Monoclinic NiCu2Al from first principles

The starting structure is that of Al (Fm-3m), with 1/2 of the Al replaced by Cu and 1/4 of the Al replaced by Ni in one ordered arrangement.

Method
Quantum ESPRESSO relaxed the cell in PBE, with GBRV 1.5 ultrasoft PBE pseudopotentials, cutoffs of 45 Ry for the orbitals and 360 Ry for the density, and Gaussian smearing of 0.1 eV. A copy was also relaxed with the machine-learned potential PET-OMat-S.

Computing times, on virtual CPUs of a shared server
Method | k-points | One run
PBE (Quantum ESPRESSO) | 9×13×9 | 2.2 min on 6 CPUs
MS2 (VASP) | 9×13×9 | not given
PET-OMat-S | n/a | under 1 s on 1 CPU
One run is the wall time to compute the 4-atom cell from scratch, at fixed geometry with those k-points, plus any analysis of its bands, orbitals and charges, which differs between methods.

The properties listed below are for a state with no moment on Ni. The Fermi velocity is from interpolated bands, which at times puts it 10 to 20% too low. The density of states is a broadened average over interpolated bands, and can be 20% or more from the value at the Fermi level itself.

Properties
Property | PBE | PET-OMat-S
Formation energy (eV/atom) | −0.238 | −0.251
Volume per atom (Å³) | 12.13 | 12.03
Bulk modulus (GPa) | n/a | 149
Density of states at E_F (states/eV per atom) | 0.45 | n/a
Mean Fermi velocity (10⁵ m/s) | 5.3 | n/a

It has no band gap in PBE. Local-orbital PBE in the program SIESTA has no result, as its relaxation didn't settle in 14 steps. The force field EAM has no result, as it relaxes the parent to another structure.

Stability
At 0 K, PET-OMat-S finds no imaginary vibration in a supercell of 64 atoms.

Structure
The crystal is monoclinic, P2/m (No. 10), with a = 4.227 Å, b = 2.726 Å, c = 4.363 Å, β = 105.2°. Its sites are Al 1f (0, 1/2, 1/2); Ni 1g (1/2, 0, 1/2); Cu 1a (0, 0, 0), 1e (1/2, 1/2, 0).